Computed properties of FeCo3Al2 (P4/mmm)

The starting structure is a calculated one from the Alexandria database (agm005726867).

We optimised the atoms and lattice with plane-wave PBEsol in VASP, keeping the symmetry. For comparison we relaxed it with the machine-learned potential MACE-MPA-0.

Computing times, on virtual CPUs of a shared Intel Xeon server
Method | k-points | One run
PBEsol (VASP) | 13×13×5 | not given
MGGAC (VASP) | 13×13×5 | not given
r2SCAN (Quantum ESPRESSO) | 13×13×5 | 12 min on 16 CPUs
MACE-MPA-0 | n/a | under 1 s on 1 CPU
PBEsol+DMFT (w2dynamics) | 18×18×6 | not given
One run is the wall time to compute the 6-atom cell from scratch, at fixed geometry with those k-points, plus any analysis of its bands, orbitals and charges, which differs between methods. DMFT's k-points and times are for primitive cells, which can have fewer atoms, and one run covers its bands and all the iterations of its loop.

The anisotropy is the energy with the spins across an axis, as a mean over such directions, less that with them along it. Here that axis is the crystal's main axis of symmetry. It is the spin-orbit part alone, with no dipolar or shape energy, for a perfectly ordered crystal at 0 K, from the magnetic force theorem on a finer k-mesh than the one listed (in the first method, 23×23×8). In tests on 17 metals, PBEsol gave the measured sign for 16, but came within a factor of two for only 10. Bulk FeCo3Al2 was computed with parallel spins. At its relaxed geometry under PBEsol, the lower of two antiparallel starts ends about 15 meV per magnetic atom higher, and no other order was tried.

Method | Formation energy (eV/atom) | Spin moment per atom (μB) | Volume per atom (Å³) | Magnetocrystalline anisotropy (positive for an easy axis), in meV/atom
PBEsol | −0.416 | 0.85 | 11.22 | 0.026
MACE-MPA-0 | −0.409 | n/a | 11.67 | n/a

It has no band gap in PBEsol, and the states at the Fermi level are mainly Co d and Fe d. The force field EAM has no result, as it relaxes the parent to another structure. Dynamical mean-field theory (PBEsol+DMFT in w2dynamics; U = 7.3 eV and J = 0.88 eV on Co d; U = 6.6 eV and J = 0.82 eV on Fe d) describes the paramagnet at 600 K. Such results depend on U and J. The paramagnet is a bad metal, in which d electrons of Fe scatter too strongly to form quasiparticles, so it has no mass enhancement. It has unscreened d moments of up to 2.5 μB.

At 0 K, PBEsol finds no imaginary vibration at the zone centre.

data_FeCo3Al2
_symmetry_space_group_name_H-M 'P4/mmm'
_symmetry_Int_Tables_number 123
_cell_length_a 2.824
_cell_length_b 2.824
_cell_length_c 8.437
_cell_angle_alpha 90
_cell_angle_beta 90
_cell_angle_gamma 90
loop_
_atom_site_label
_atom_site_fract_x
_atom_site_fract_y
_atom_site_fract_z
Al1 0 0 0.3318
Fe1 0 0 0
Co1 0.5 0.5 0.5
Co2 0.5 0.5 0.1597